Crystal record: Ta4Ag (I4/mmm)

Ta4Ag was modelled from W4Ag (I4/mmm; itself made from W by substitution) by replacing W by Ta.

We optimised the atoms and lattice with plane-wave PBEsol in VASP, keeping the symmetry. For comparison we relaxed it with the machine-learned potential SevenNet-l3i5.

Computing times, on virtual CPUs of a shared server
Method | k-points | One run
PBEsol (VASP) | 11×11×11 | 4.1 min on 1 CPU
SevenNet-l3i5 | n/a | under 1 s on 1 CPU
One run is the wall time to compute the 5-atom cell from scratch, at fixed geometry with those k-points, plus any analysis of its bands, orbitals and charges, which differs between methods.

The density of states is a broadened average over interpolated bands, and can be 20% or more from the value at the Fermi level itself.

Property | Method and value
Formation energy (eV/atom) | PBEsol gives 0.180, SevenNet-l3i5 gives 0.087
Volume per atom (Å³) | PBEsol gives 17.51, SevenNet-l3i5 gives 18.34
Bulk modulus (GPa) | SevenNet-l3i5 gives 199
Density of states at E_F (states/eV per atom) | PBEsol gives 1.07

It has no band gap in PBEsol, and the states at the Fermi level are mainly Ta d.

At 0 K, SevenNet-l3i5 finds no imaginary vibration in a supercell of 80 atoms. In PBEsol it is unstable against its elements.

Tetragonal, I4/mmm (No. 139), with a = 3.323 Å, c = 15.858 Å
Ag 2a (0, 0, 0)
Ta 4e (0, 0, 0.3986), 4e (0, 0, 0.2000)